Monoclinic Fe2HgZn4 from first principles

The starting structure is that of Pd2Hg5 (P4/mbm), with Pd replaced by Fe, and the Hg on one of its sites replaced by Zn.

Method
VASP relaxed the atoms and the lattice in PBE, with PBE PAW potentials (Fe_pv, Zn, Hg), a 520 eV cutoff, Gaussian smearing of 0.1 eV and 10×3×2 k-points along the computed cell's own vectors. The spins are collinear and spin–orbit coupling is left out, so no moment has an orbital part. An atom's moment is the part within a sphere round it, so the atoms' moments needn't add up to the cell's. In a test, such moments on V to Ni lay typically 0.2 to 0.4 μB from measured ordered moments. In a test, a search of spin orders like the one below ended with antiparallel spins for three in four known antiferromagnets, and with parallel ones for seven in eight ferromagnets.

Computing times, on virtual CPUs of a shared Intel Xeon server
Method | k-points | Work | Runs | Total CPU time
PBE (VASP) | 10×3×2 | 1 cell of 28 atoms, relaxed | 8 | 9.8 h
A total includes any relaxation, mostly from another method's geometry, and further runs for band edges, spin states, other properties or references, whose cells and meshes can differ.

The relaxed crystal lies within 0.1 Å of the higher symmetry Cmmm. In a test of crystals so near a higher symmetry, about one in twenty had stopped over 1 meV per atom short of its minimum. The PBE formation energy is against the pure elements, each relaxed by the same method, and has no fitted corrections. In a test on known compounds, such values lay typically 0.05 eV per atom from measured enthalpies, and over 0.18 in one case of ten.

Results
Property | Method and value
Net spin moment of the 28-atom cell | PBE gives 0.00 μB
Formation energy | PBE gives 0.137 eV/atom
Volume | PBE gives 15.38 Å³ per atom

In PBE the state given has antiparallel spins that cancel, and no gap or one of under 0.1 eV. Its spins started with sizes of 3 μB on Fe. The cell was doubled to hold this order. The crystal was first relaxed from a start with parallel spins, and two other patterns of signs were then tried at that geometry. The lower lay 13 meV per atom of Fe below the first state, so it was relaxed in its turn and is the one given. The first had parallel spins, with a net moment of 14.92 μB for this cell. An order that wasn't tried may lie lower. The relaxation kept the symmetry of the atoms and their starting spins. Any distortions of under 0.02 Å were then averaged out. The crystal started in the space group P4/mbm and ended in P2/m. That change may belong to this one state at 0 K, and need not be seen in a sample.

As the formation energy is positive, the crystal is unstable against its elements in this method.

Structure
The crystal is monoclinic (P2/m). Its 28-atom cell in fractional coordinates:
a, b, c = 2.672, 8.986, 17.937 Å; α, β, γ = 90.41°, 90°, 90°
Fe 0.5 0.8022 0.1509
Fe 0.5 0.697 0.4026
Fe 0.5 0.303 0.0974
Fe 0.5 0.1978 0.3491
Fe 0.5 0.8022 0.6509
Fe 0.5 0.697 0.9026
Fe 0.5 0.303 0.5974
Fe 0.5 0.1978 0.8491
Zn 0 0.2012 0.4738
Zn 0 0.9467 0.3988
Zn 0 0.5521 0.1493
Zn 0 0.4479 0.3507
Zn 0 0.7024 0.2768
Zn 0 0.2976 0.2232
Zn 0 0.7988 0.0262
Zn 0 0.0533 0.1012
Zn 0 0.2012 0.9738
Zn 0 0.9467 0.8988
Zn 0 0.5521 0.6493
Zn 0 0.4479 0.8507
Zn 0 0.7024 0.7768
Zn 0 0.2976 0.7232
Zn 0 0.7988 0.5262
Zn 0 0.0533 0.6012
Hg 0 0.5 0
Hg 0 0 0.25
Hg 0 0.5 0.5
Hg 0 0 0.75

Spin moments in μB, in the same order of atoms:
PBE: 2.22 2.22 2.22 2.22 −2.22 −2.22 −2.22 −2.22 −0.01 −0.06 −0.06 −0.06 −0.06 −0.06 −0.01 −0.06 0.01 0.06 0.06 0.06 0.06 0.06 0.01 0.06 0.00 −0.06 0.00 0.06